Relaxed structures: NaLaTl2I6

The amount of In in NaLaTl2I6 was varied, by putting it in place of one Tl atom (site 1 of 2) in cells of 70, 40 and 20 atoms. In each cell the atoms and the lattice relaxed.

NaLaTl2I6 (R3), relaxed in HSE06 (our DFT code):
{"group": "R3", "cell": {"a": 8.575, "c": 22.004}, "sites": [["I", "9b", 0.0052, 0.6067, 0.7594], ["I", "9b", 0.0211, 0.3989, 0.2593], ["La", "3a", 0, 0, 0.5033], ["Na", "3a", 0, 0, 0.9986], ["Tl", "3a", 0, 0, 0.2025], ["Tl", "3a", 0, 0, 0.7068]]}

NaLaTl2I6 (R3), relaxed in mBEEF (VASP):
{"group": "R3", "cell": {"a": 8.596, "c": 21.974}, "sites": [["I", "9b", 0.0039, 0.6048, 0.7589], ["I", "9b", 0.0182, 0.3987, 0.2595], ["La", "3a", 0, 0, 0.5035], ["Na", "3a", 0, 0, 0.9933], ["Tl", "3a", 0, 0, 0.2043], ["Tl", "3a", 0, 0, 0.7109]]}

NaLaTl2I6 (R3), relaxed in r2SCAN+rVV10 (our DFT code):
{"group": "R3", "cell": {"a": 8.482, "c": 21.126}, "sites": [["I", "9b", 0.0607, 0.3494, 0.0732], ["I", "9b", 0.0655, 0.7237, 0.5769], ["La", "3a", 0, 0, 0.4976], ["Na", "3a", 0, 0, 0.0019], ["Tl", "3a", 0, 0, 0.2881], ["Tl", "3a", 0, 0, 0.7948]]}

NaLaTl2I6 (R3), relaxed in rev-vdW-DF2 (CP2K):
{"group": "R3", "cell": {"a": 8.655, "c": 20.813}, "sites": [["I", "9b", 0.0624, 0.3623, 0.0706], ["I", "9b", 0.0688, 0.7264, 0.5776], ["La", "3a", 0, 0, 0.4997], ["Na", "3a", 0, 0, 0.0168], ["Tl", "3a", 0, 0, 0.2789], ["Tl", "3a", 0, 0, 0.793]]}

In substituting for Tl (site 1 of 2) in NaLaTl2I6 (R3), 7.14% In, relaxed in HSE06 (our DFT code):
{"group": "R3", "cell": {"a": 22.682, "c": 21.999}, "sites": [["I", "9b", 0.0004, 0.3555, 0.0741], ["I", "9b", 0.0255, 0.1211, 0.4074], ["I", "9b", 0.0274, 0.6833, 0.2407], ["I", "9b", 0.0307, 0.487, 0.2409], ["I", "9b", 0.037, 0.4491, 0.5741], ["I", "9b", 0.0477, 0.1644, 0.741], ["I", "9b", 0.0693, 0.1426, 0.0737], ["I", "9b", 0.0747, 0.4923, 0.9072], ["I", "9b", 0.1207, 0.7401, 0.7407], ["I", "9b", 0.1265, 0.1061, 0.574], ["I", "9b", 0.131, 0.0681, 0.9059], ["I", "9b", 0.1432, 0.7839, 0.0739], ["I", "9b", 0.1646, 0.7618, 0.4071], ["I", "9b", 0.17, 0.1116, 0.2405], ["In", "3a", 0, 0, 0.7992], ["La", "3a", 0, 0, 0.4969], ["La", "9b", 0.0478, 0.8097, 0.1633], ["La", "9b", 0.143, 0.4287, 0.4966], ["Na", "3a", 0, 0, 0.0015], ["Na", "9b", 0.0475, 0.8097, 0.6683], ["Na", "9b", 0.1429, 0.4286, 0.0013], ["Tl", "3a", 0, 0, 0.2934], ["Tl", "9b", 0.0476, 0.8092, 0.9598], ["Tl", "9b", 0.0476, 0.8096, 0.4644], ["Tl", "9b", 0.1428, 0.4289, 0.2934], ["Tl", "9b", 0.1428, 0.4284, 0.7975]]}

In substituting for Tl (site 1 of 2) in NaLaTl2I6 (R3), 7.14% In, relaxed in PBEsol (our DFT code):
{"group": "R3", "cell": {"a": 22.228, "c": 21.365}, "sites": [["I", "9b", 0.0017, 0.3529, 0.9277], ["I", "9b", 0.0109, 0.6523, 0.0918], ["I", "9b", 0.0226, 0.8939, 0.4252], ["I", "9b", 0.0281, 0.5535, 0.2611], ["I", "9b", 0.0491, 0.591, 0.5942], ["I", "9b", 0.0584, 0.8906, 0.7586], ["I", "9b", 0.0606, 0.9295, 0.0935], ["I", "9b", 0.0652, 0.5696, 0.9278], ["I", "9b", 0.1181, 0.3703, 0.7586], ["I", "9b", 0.1233, 0.0296, 0.5943], ["I", "9b", 0.1445, 0.0672, 0.9279], ["I", "9b", 0.1537, 0.3665, 0.0916], ["I", "9b", 0.1568, 0.4056, 0.4253], ["I", "9b", 0.1595, 0.0453, 0.2606], ["In", "3a", 0, 0, 0.1992], ["La", "3a", 0, 0, 0.5031], ["La", "9b", 0.0476, 0.238, 0.1699], ["La", "9b", 0.1429, 0.7144, 0.5032], ["Na", "3a", 0, 0, 0.9981], ["Na", "9b", 0.0476, 0.2381, 0.6647], ["Na", "9b", 0.1433, 0.7143, 0.9976], ["Tl", "3a", 0, 0, 0.7068], ["Tl", "9b", 0.0473, 0.2378, 0.3734], ["Tl", "9b", 0.0476, 0.2381, 0.8671], ["Tl", "9b", 0.1425, 0.7141, 0.7069], ["Tl", "9b", 0.1429, 0.7143, 0.2004]]}

In substituting for Tl (site 1 of 2) in NaLaTl2I6 (R3), 7.14% In, relaxed in r2SCAN (our DFT code):
{"group": "R3", "cell": {"a": 22.602, "c": 21.717}, "sites": [["I", "9b", 0.0015, 0.3551, 0.0738], ["I", "9b", 0.0258, 0.1224, 0.4071], ["I", "9b", 0.0272, 0.6828, 0.242], ["I", "9b", 0.0314, 0.4873, 0.2423], ["I", "9b", 0.0367, 0.4496, 0.5753], ["I", "9b", 0.0488, 0.1642, 0.7407], ["I", "9b", 0.068, 0.1417, 0.0732], ["I", "9b", 0.0743, 0.4916, 0.9084], ["I", "9b", 0.1209, 0.7414, 0.7405], ["I", "9b", 0.1272, 0.1063, 0.5753], ["I", "9b", 0.1306, 0.0685, 0.9069], ["I", "9b", 0.1441, 0.7836, 0.0735], ["I", "9b", 0.1633, 0.7609, 0.4068], ["I", "9b", 0.1695, 0.111, 0.2418], ["In", "3a", 0, 0, 0.7986], ["La", "3a", 0, 0, 0.497], ["La", "9b", 0.0478, 0.8097, 0.1634], ["La", "9b", 0.1428, 0.4286, 0.4967], ["Na", "3a", 0, 0, 0.0009], ["Na", "9b", 0.0475, 0.8097, 0.6678], ["Na", "9b", 0.1429, 0.4286, 0.0008], ["Tl", "3a", 0, 0, 0.2919], ["Tl", "9b", 0.0475, 0.8091, 0.9582], ["Tl", "9b", 0.0476, 0.8096, 0.4637], ["Tl", "9b", 0.1427, 0.4289, 0.2918], ["Tl", "9b", 0.1429, 0.4284, 0.7968]]}

In substituting for Tl (site 1 of 2) in NaLaTl2I6 (R3), 12.5% In, relaxed in HSE06 (our DFT code):
{"group": "R3", "cell": {"a": 17.143, "c": 21.995}, "sites": [["I", "9b", 0.0022, 0.6993, 0.2409], ["I", "9b", 0.0025, 0.1994, 0.2407], ["I", "9b", 0.0107, 0.8118, 0.741], ["I", "9b", 0.0107, 0.3118, 0.7404], ["I", "9b", 0.0225, 0.8662, 0.4075], ["I", "9b", 0.0287, 0.1625, 0.9058], ["I", "9b", 0.1694, 0.0329, 0.5741], ["I", "9b", 0.1772, 0.1444, 0.0738], ["In", "3a", 0, 0, 0.7992], ["La", "3a", 0, 0, 0.4969], ["La", "9b", 0, 0.4999, 0.4965], ["Na", "3a", 0, 0, 0.0013], ["Na", "9b", 0.1668, 0.8332, 0.335], ["Tl", "3a", 0, 0, 0.2933], ["Tl", "9b", 0.0006, 0.5006, 0.2933], ["Tl", "9b", 0.1665, 0.8331, 0.1311]]}

In substituting for Tl (site 1 of 2) in NaLaTl2I6 (R3), 12.5% In, relaxed in PBEsol (our DFT code):
{"group": "R3", "cell": {"a": 16.802, "c": 21.349}, "sites": [["I", "9b", 0.0033, 0.6969, 0.2417], ["I", "9b", 0.0039, 0.1973, 0.2417], ["I", "9b", 0.0114, 0.3169, 0.7389], ["I", "9b", 0.012, 0.818, 0.7394], ["I", "9b", 0.0172, 0.8619, 0.4057], ["I", "9b", 0.025, 0.1613, 0.9064], ["I", "9b", 0.1705, 0.0307, 0.5749], ["I", "9b", 0.178, 0.1495, 0.0721], ["In", "3a", 0, 0, 0.8007], ["La", "3a", 0, 0, 0.4969], ["La", "9b", 0.1665, 0.3334, 0.8301], ["Na", "3a", 0, 0, 0.0017], ["Na", "9b", 0.1667, 0.8327, 0.3358], ["Tl", "3a", 0, 0, 0.293], ["Tl", "9b", 0.0005, 0.5002, 0.2932], ["Tl", "9b", 0.1664, 0.8331, 0.133]]}

In substituting for Tl (site 1 of 2) in NaLaTl2I6 (R3), 12.5% In, relaxed in r2SCAN (our DFT code):
{"group": "R3", "cell": {"a": 17.084, "c": 21.71}, "sites": [["I", "9b", 0.0027, 0.6991, 0.2423], ["I", "9b", 0.0032, 0.1992, 0.242], ["I", "9b", 0.0091, 0.8113, 0.7407], ["I", "9b", 0.0091, 0.3117, 0.74], ["I", "9b", 0.0226, 0.8648, 0.4072], ["I", "9b", 0.0276, 0.1617, 0.9067], ["I", "9b", 0.1701, 0.0327, 0.5754], ["I", "9b", 0.1754, 0.1442, 0.0734], ["In", "3a", 0, 0, 0.7985], ["La", "3a", 0, 0, 0.497], ["La", "9b", 0.1666, 0.3335, 0.8299], ["Na", "3a", 0, 0, 0.0007], ["Na", "9b", 0.1667, 0.8332, 0.3345], ["Tl", "3a", 0, 0, 0.2918], ["Tl", "9b", 0.0006, 0.5006, 0.2917], ["Tl", "9b", 0.1664, 0.833, 0.1304]]}

In substituting for Tl (site 1 of 2) in NaLaTl2I6 (R3), 25% In, relaxed in HSE06 (our DFT code) (doubtful):
20
Lattice="4.2846 7.4211 0 4.2846 -7.4211 0 -4.2846 2.4737 -14.6575" pbc="T T T"
Na 4.285 2.474 -14.614
I -0.978 -2.316 -13.026
I 2.495 0.311 -13.026
I -1.517 2.005 -13.026
In 0 4.947 -11.732
La 0 0 -11.077
I 1.742 -2.033 -9.386
I 0.89 2.526 -9.386
I 1.653 6.929 -9.386
Tl 4.285 2.474 -8.214
Na 4.285 -2.474 -7.293
I 2.484 -4.618 -5.707
I 3.328 0.158 -5.707
I 2.757 4.46 -5.707
Tl 0 0 -4.451
La 4.285 2.474 -3.733
I 6.016 0.442 -2.041
I 1.659 1.99 -2.041
I 5.179 4.989 -2.041
Tl 4.285 -2.474 -0.875

In substituting for Tl (site 1 of 2) in NaLaTl2I6 (R3), 25% In, relaxed in PBEsol (our DFT code):
20
Lattice="4.2003 7.2752 0 4.2003 -7.2752 0 -4.2003 2.4251 -14.2142" pbc="T T T"
Na 4.2 2.425 -14.148
I -1.053 -2.252 -12.669
I 2.477 0.214 -12.669
I -1.424 2.038 -12.669
In 0 4.85 -11.346
La 0 0 -10.737
I 1.698 -2.049 -9.091
I 0.926 2.495 -9.091
I 1.577 6.83 -9.091
Tl 4.2 2.425 -7.97
Na 4.2 -2.425 -7.063
I 2.463 -4.601 -5.568
I 3.184 0.168 -5.568
I 2.753 4.434 -5.568
Tl 0 0 -4.274
La 4.2 2.425 -3.614
I 5.89 0.385 -1.955
I 1.589 1.982 -1.955
I 5.122 4.908 -1.955
Tl 4.2 -2.425 -0.852

In substituting for Tl (site 1 of 2) in NaLaTl2I6 (R3), 25% In, relaxed in r2SCAN (our DFT code):
20
Lattice="4.2704 7.3965 0 4.2704 -7.3965 0 -4.2704 2.4655 -14.4644" pbc="T T T"
Na 4.27 2.465 -14.434
I -0.983 -2.333 -12.861
I 2.512 0.315 -12.861
I -1.529 2.018 -12.861
In 0 4.931 -11.592
La 0 0 -10.929
I 1.742 -2.041 -9.238
I 0.897 2.529 -9.238
I 1.632 6.909 -9.238
Tl 4.27 2.465 -8.142
Na 4.27 -2.466 -7.208
I 2.501 -4.601 -5.64
I 3.305 0.135 -5.64
I 2.734 4.467 -5.64
Tl 0 0 -4.407
La 4.27 2.466 -3.682
I 5.999 0.427 -1.985
I 1.641 1.988 -1.985
I 5.171 4.981 -1.985
Tl 4.27 -2.465 -0.896

In substituting for Tl (site 1 of 2) in NaLaTl2I6 (R3), 25% In, relaxed in r2SCAN+rVV10 (our DFT code):
20
Lattice="4.2411 7.3459 0 4.2411 -7.3459 0 -4.2411 2.4486 -14.0565" pbc="T T T"
Na 4.241 2.449 -14.005
I -0.987 -2.331 -12.504
I 2.513 0.311 -12.504
I -1.525 2.021 -12.504
In 0 4.897 -11.313
La 0 0 -10.6
I 1.741 -2.037 -8.942
I 0.893 2.527 -8.942
I 1.606 6.856 -8.942
Tl 4.241 2.449 -7.993
Na 4.241 -2.449 -6.979
I 2.499 -4.576 -5.493
I 3.27 0.124 -5.493
I 2.714 4.452 -5.493
Tl 0 0 -4.326
La 4.241 2.449 -3.561
I 5.968 0.413 -1.894
I 1.615 1.97 -1.894
I 5.14 4.962 -1.894
Tl 4.241 -2.449 -0.939
